Relaxed structures: AuAg4In3

In AuAg4In3, every Au atom was replaced by Cu or Sn. Each began in the structure of AuAg4In3, and the atoms and the lattice relaxed within its symmetry.

AuAg4In3 (P-6m2), relaxed in r2SCAN:
{"group": "P-6m2", "cell": {"a": 3.073, "c": 19.855}, "sites": [["Ag", "2g", 0, 0, 0.3864], ["Ag", "2h", "1/3", "2/3", 0.2737], ["Au", "1f", "2/3", "1/3", 0.5], ["In", "1e", "2/3", "1/3", 0], ["In", "2g", 0, 0, 0.1502]]}

AuAg4In3 (P-6m2), relaxed in r2SCAN+SOC:
{"group": "P-6m2", "cell": {"a": 3.068, "c": 19.859}, "sites": [["Ag", "2g", 0, 0, 0.3866], ["Ag", "2h", "1/3", "2/3", 0.2739], ["Au", "1f", "2/3", "1/3", 0.5], ["In", "1e", "2/3", "1/3", 0], ["In", "2g", 0, 0, 0.1504]]}

AuAg4In3 (P-6m2), relaxed in HSE06:
{"group": "P-6m2", "cell": {"a": 3.096, "c": 20.007}, "sites": [["Ag", "2g", 0, 0, 0.3872], ["Ag", "2h", "1/3", "2/3", 0.2738], ["Au", "1f", "2/3", "1/3", 0.5], ["In", "1e", "2/3", "1/3", 0], ["In", "2g", 0, 0, 0.1511]]}

AuAg4In3 (P-6m2), relaxed in HSEsol:
{"group": "P-6m2", "cell": {"a": 3.047, "c": 19.664}, "sites": [["Ag", "2g", 0, 0, 0.3867], ["Ag", "2h", "1/3", "2/3", 0.2733], ["Au", "1f", "2/3", "1/3", 0.5], ["In", "1e", "2/3", "1/3", 0], ["In", "2g", 0, 0, 0.151]]}

CuAg4In3 (P-6m2), relaxed in PBEsol:
{"group": "P-6m2", "cell": {"a": 3.022, "c": 19.193}, "sites": [["Ag", "2g", 0, 0, 0.3964], ["Ag", "2h", "1/3", "2/3", 0.2794], ["Cu", "1f", "2/3", "1/3", 0.5], ["In", "1e", "2/3", "1/3", 0], ["In", "2g", 0, 0, 0.1529]]}

CuAg4In3 (P-6m2), relaxed in r2SCAN+SOC:
{"group": "P-6m2", "cell": {"a": 3.053, "c": 19.446}, "sites": [["Ag", "2g", 0, 0, 0.3974], ["Ag", "2h", "1/3", "2/3", 0.2808], ["Cu", "1f", "2/3", "1/3", 0.5], ["In", "1e", "2/3", "1/3", 0], ["In", "2g", 0, 0, 0.154]]}

CuAg4In3 (P-6m2), relaxed in HSE06:
{"group": "P-6m2", "cell": {"a": 3.093, "c": 19.527}, "sites": [["Ag", "2g", 0, 0, 0.3974], ["Ag", "2h", "1/3", "2/3", 0.2806], ["Cu", "1f", "2/3", "1/3", 0.5], ["In", "1e", "2/3", "1/3", 0], ["In", "2g", 0, 0, 0.1544]]}

CuAg4In3 (P-6m2), relaxed in HSEsol:
{"group": "P-6m2", "cell": {"a": 3.043, "c": 19.18}, "sites": [["Ag", "2g", 0, 0, 0.3973], ["Ag", "2h", "1/3", "2/3", 0.2803], ["Cu", "1f", "2/3", "1/3", 0.5], ["In", "1e", "2/3", "1/3", 0], ["In", "2g", 0, 0, 0.1544]]}

SnAg4In3 (P-6m2), relaxed in PBEsol:
{"group": "P-6m2", "cell": {"a": 3.16, "c": 19.188}, "sites": [["Ag", "2g", 0, 0, 0.3775], ["Ag", "2h", "1/3", "2/3", 0.2656], ["In", "1e", "2/3", "1/3", 0], ["In", "2g", 0, 0, 0.1453], ["Sn", "1f", "2/3", "1/3", 0.5]]}

SnAg4In3 (P-6m2), relaxed in r2SCAN+SOC:
{"group": "P-6m2", "cell": {"a": 3.214, "c": 19.186}, "sites": [["Ag", "2g", 0, 0, 0.3764], ["Ag", "2h", "1/3", "2/3", 0.2646], ["In", "1e", "2/3", "1/3", 0], ["In", "2g", 0, 0, 0.144], ["Sn", "1f", "2/3", "1/3", 0.5]]}

SnAg4In3 (P-6m2), relaxed in HSE06:
{"group": "P-6m2", "cell": {"a": 3.196, "c": 19.633}, "sites": [["Ag", "2g", 0, 0, 0.3774], ["Ag", "2h", "1/3", "2/3", 0.2641], ["In", "1e", "2/3", "1/3", 0], ["In", "2g", 0, 0, 0.1416], ["Sn", "1f", "2/3", "1/3", 0.5]]}

SnAg4In3 (P-6m2), relaxed in HSEsol:
{"group": "P-6m2", "cell": {"a": 3.138, "c": 19.403}, "sites": [["Ag", "2g", 0, 0, 0.3777], ["Ag", "2h", "1/3", "2/3", 0.2646], ["In", "1e", "2/3", "1/3", 0], ["In", "2g", 0, 0, 0.143], ["Sn", "1f", "2/3", "1/3", 0.5]]}

CuAg4In3 (P-6m2), held on the lattice of AuAg4In3, relaxed in r2SCAN:
{"group": "P-6m2", "cell": {"a": 3.073, "c": 19.853}, "sites": [["Ag", "2g", 0, 0, 0.3992], ["Ag", "2h", "1/3", "2/3", 0.2842], ["Cu", "1f", "2/3", "1/3", 0.5], ["In", "1e", "2/3", "1/3", 0], ["In", "2g", 0, 0, 0.1586]]}

CuAg4In3 (P-6m2), held on the lattice of AuAg4In3, relaxed in PBEsol:
{"group": "P-6m2", "cell": {"a": 3.036, "c": 19.6}, "sites": [["Ag", "2g", 0, 0, 0.3978], ["Ag", "2h", "1/3", "2/3", 0.2822], ["Cu", "1f", "2/3", "1/3", 0.5], ["In", "1e", "2/3", "1/3", 0], ["In", "2g", 0, 0, 0.1566]]}

CuAg4In3 (P-6m2), held on the lattice of AuAg4In3, relaxed in r2SCAN+SOC:
{"group": "P-6m2", "cell": {"a": 3.068, "c": 19.855}, "sites": [["Ag", "2g", 0, 0, 0.399], ["Ag", "2h", "1/3", "2/3", 0.284], ["Cu", "1f", "2/3", "1/3", 0.5], ["In", "1e", "2/3", "1/3", 0], ["In", "2g", 0, 0, 0.1584]]}

CuAg4In3 (P-6m2), held on the lattice of AuAg4In3, relaxed in HSE06:
{"group": "P-6m2", "cell": {"a": 3.097, "c": 20.0}, "sites": [["Ag", "2g", 0, 0, 0.3989], ["Ag", "2h", "1/3", "2/3", 0.2837], ["Cu", "1f", "2/3", "1/3", 0.5], ["In", "1e", "2/3", "1/3", 0], ["In", "2g", 0, 0, 0.1585]]}

CuAg4In3 (P-6m2), held on the lattice of AuAg4In3, relaxed in HSEsol:
{"group": "P-6m2", "cell": {"a": 3.047, "c": 19.665}, "sites": [["Ag", "2g", 0, 0, 0.3988], ["Ag", "2h", "1/3", "2/3", 0.2835], ["Cu", "1f", "2/3", "1/3", 0.5], ["In", "1e", "2/3", "1/3", 0], ["In", "2g", 0, 0, 0.1587]]}
